Relaxed structures: CoAl

In CoAl, every Al atom was replaced by In or Sn. Each began in the structure of CoAl, and the atoms and the lattice relaxed within its symmetry.

CoAl (Pm-3m), relaxed in vdW-DF-cx (VASP):
{"group": "Pm-3m", "cell": {"a": 2.829}, "sites": [["Al", "1b", 0.5, 0.5, 0.5], ["Co", "1a", 0, 0, 0]]}

CoAl (Pm-3m), relaxed in MS2 (VASP):
{"group": "Pm-3m", "cell": {"a": 2.819}, "sites": [["Al", "1b", 0.5, 0.5, 0.5], ["Co", "1a", 0, 0, 0]]}

CoAl (Pm-3m), relaxed in r2SCAN-L (VASP):
{"group": "Pm-3m", "cell": {"a": 2.827}, "sites": [["Al", "1b", 0.5, 0.5, 0.5], ["Co", "1a", 0, 0, 0]]}

CoAl (Pm-3m), relaxed in HSE06 (our DFT code):
{"group": "Pm-3m", "cell": {"a": 2.809}, "sites": [["Al", "1b", 0.5, 0.5, 0.5], ["Co", "1a", 0, 0, 0]]}

CoAl (Pm-3m), relaxed in M06-SX (VASP):
{"group": "Pm-3m", "cell": {"a": 2.803}, "sites": [["Al", "1b", 0.5, 0.5, 0.5], ["Co", "1a", 0, 0, 0]]}

CoIn (Pm-3m), spin-polarized, relaxed in r2SCAN (our DFT code):
{"group": "Pm-3m", "cell": {"a": 3.109}, "sites": [["Co", "1a", 0, 0, 0], ["In", "1b", 0.5, 0.5, 0.5]]}

CoIn (Pm-3m), spin-polarized, relaxed in vdW-DF-cx (VASP):
{"group": "Pm-3m", "cell": {"a": 3.082}, "sites": [["Co", "1a", 0, 0, 0], ["In", "1b", 0.5, 0.5, 0.5]]}

CoIn (Pm-3m), spin-polarized, relaxed in MS2 (VASP):
{"group": "Pm-3m", "cell": {"a": 3.103}, "sites": [["Co", "1a", 0, 0, 0], ["In", "1b", 0.5, 0.5, 0.5]]}

CoIn (Pm-3m), spin-polarized, relaxed in r2SCAN-L (VASP):
{"group": "Pm-3m", "cell": {"a": 3.117}, "sites": [["Co", "1a", 0, 0, 0], ["In", "1b", 0.5, 0.5, 0.5]]}

CoIn (Pm-3m), spin-polarized, relaxed in HSE06 (our DFT code) (doubtful):
{"group": "Pm-3m", "cell": {"a": 3.271}, "sites": [["Co", "1a", 0, 0, 0], ["In", "1b", 0.5, 0.5, 0.5]]}

CoIn (Pm-3m), spin-polarized, relaxed in LDA (CP2K):
{"group": "Pm-3m", "cell": {"a": 3.052}, "sites": [["Co", "1a", 0, 0, 0], ["In", "1b", 0.5, 0.5, 0.5]]}

CoSn (Pm-3m), spin-polarized, relaxed in r2SCAN (our DFT code):
{"group": "Pm-3m", "cell": {"a": 3.136}, "sites": [["Co", "1a", 0, 0, 0], ["Sn", "1b", 0.5, 0.5, 0.5]]}

CoSn (Pm-3m), spin-polarized, relaxed in vdW-DF-cx (VASP):
{"group": "Pm-3m", "cell": {"a": 3.111}, "sites": [["Co", "1a", 0, 0, 0], ["Sn", "1b", 0.5, 0.5, 0.5]]}

CoSn (Pm-3m), spin-polarized, relaxed in MS2 (VASP):
{"group": "Pm-3m", "cell": {"a": 3.118}, "sites": [["Co", "1a", 0, 0, 0], ["Sn", "1b", 0.5, 0.5, 0.5]]}

CoSn (Pm-3m), spin-polarized, relaxed in r2SCAN-L (VASP):
{"group": "Pm-3m", "cell": {"a": 3.149}, "sites": [["Co", "1a", 0, 0, 0], ["Sn", "1b", 0.5, 0.5, 0.5]]}

CoSn (Pm-3m), spin-polarized, relaxed in HSE06 (our DFT code):
{"group": "Pm-3m", "cell": {"a": 3.147}, "sites": [["Co", "1a", 0, 0, 0], ["Sn", "1b", 0.5, 0.5, 0.5]]}

CoSn (Pm-3m), spin-polarized, relaxed in M06-SX (VASP):
{"group": "Pm-3m", "cell": {"a": 3.162}, "sites": [["Co", "1a", 0, 0, 0], ["Sn", "1b", 0.5, 0.5, 0.5]]}

CoSn (Pm-3m), held on the lattice of CoAl, spin-polarized, relaxed in r2SCAN (our DFT code):
{"group": "Pm-3m", "cell": {"a": 2.823}, "sites": [["Co", "1a", 0, 0, 0], ["Sn", "1b", 0.5, 0.5, 0.5]]}

CoSn (Pm-3m), held on the lattice of CoAl, spin-polarized, relaxed in PBEsol (our DFT code):
{"group": "Pm-3m", "cell": {"a": 2.823}, "sites": [["Co", "1a", 0, 0, 0], ["Sn", "1b", 0.5, 0.5, 0.5]]}

CoSn (Pm-3m), held on the lattice of CoAl, spin-polarized, relaxed in vdW-DF-cx (VASP):
{"group": "Pm-3m", "cell": {"a": 2.829}, "sites": [["Co", "1a", 0, 0, 0], ["Sn", "1b", 0.5, 0.5, 0.5]]}

CoSn (Pm-3m), held on the lattice of CoAl, spin-polarized, relaxed in MS2 (VASP):
{"group": "Pm-3m", "cell": {"a": 2.819}, "sites": [["Co", "1a", 0, 0, 0], ["Sn", "1b", 0.5, 0.5, 0.5]]}

CoSn (Pm-3m), held on the lattice of CoAl, spin-polarized, relaxed in r2SCAN-L (VASP):
{"group": "Pm-3m", "cell": {"a": 2.827}, "sites": [["Co", "1a", 0, 0, 0], ["Sn", "1b", 0.5, 0.5, 0.5]]}

CoSn (Pm-3m), held on the lattice of CoAl, spin-polarized, relaxed in HSE06 (our DFT code):
{"group": "Pm-3m", "cell": {"a": 2.81}, "sites": [["Co", "1a", 0, 0, 0], ["Sn", "1b", 0.5, 0.5, 0.5]]}

CoSn (Pm-3m), held on the lattice of CoAl, spin-polarized, relaxed in LDA (CP2K):
{"group": "Pm-3m", "cell": {"a": 2.788}, "sites": [["Co", "1a", 0, 0, 0], ["Sn", "1b", 0.5, 0.5, 0.5]]}
